Relaxed structures: RhIrO4

Biaxial strain was applied to RhIrO4 in the (100) plane. Positive strain is tensile. Indices refer to the conventional cell of the ordered crystal (Cmmm). On the tetragonal axes of the simpler crystal in which Rh and Ir aren't told apart, (100) is of the type {110}. The atoms and the rest of the lattice relaxed, so that the only stress is the imposed one.

RhIrO4 (Cmmm), -2% biaxial strain in the (100) plane, relaxed in PBE (VASP):
{"group": "Cmmm", "cell": {"a": 6.316, "b": 6.454, "c": 3.088}, "sites": [["Ir", "2c", 0, 0.5, 0.5], ["O", "4g", 0.1925, 0.5, 0], ["O", "4j", 0, 0.1962, 0.5], ["Rh", "2a", 0, 0, 0]]}

RhIrO4 (Cmmm), -1% biaxial strain in the (100) plane, relaxed in PBE (VASP):
{"group": "Cmmm", "cell": {"a": 6.38, "b": 6.42, "c": 3.12}, "sites": [["Ir", "2c", 0, 0.5, 0.5], ["O", "4g", 0.1917, 0.5, 0], ["O", "4j", 0, 0.1953, 0.5], ["Rh", "2a", 0, 0, 0]]}

RhIrO4 (Cmmm), +1% biaxial strain in the (100) plane, relaxed in PBE (VASP):
{"group": "Cmmm", "cell": {"a": 6.359, "b": 6.509, "c": 3.183}, "sites": [["Ir", "2c", 0, 0.5, 0.5], ["O", "4h", 0.1937, 0, 0.5], ["O", "4i", 0, 0.3102, 0], ["Rh", "2a", 0, 0, 0]]}

RhIrO4 (Cmmm), +2% biaxial strain in the (100) plane, relaxed in PBE (VASP):
{"group": "Cmmm", "cell": {"a": 6.33, "b": 6.574, "c": 3.215}, "sites": [["Ir", "2c", 0, 0.5, 0.5], ["O", "4h", 0.1931, 0, 0.5], ["O", "4i", 0, 0.3112, 0], ["Rh", "2a", 0, 0, 0]]}

RhIrO4 (Cmmm), +2% biaxial strain in the (100) plane, other dimensions held, relaxed in PBE (VASP):
{"group": "Cmmm", "cell": {"a": 6.388, "b": 6.574, "c": 3.215}, "sites": [["Ir", "2c", 0, 0.5, 0.5], ["O", "4h", 0.1938, 0, 0.5], ["O", "4i", 0, 0.3112, 0], ["Rh", "2a", 0, 0, 0]]}
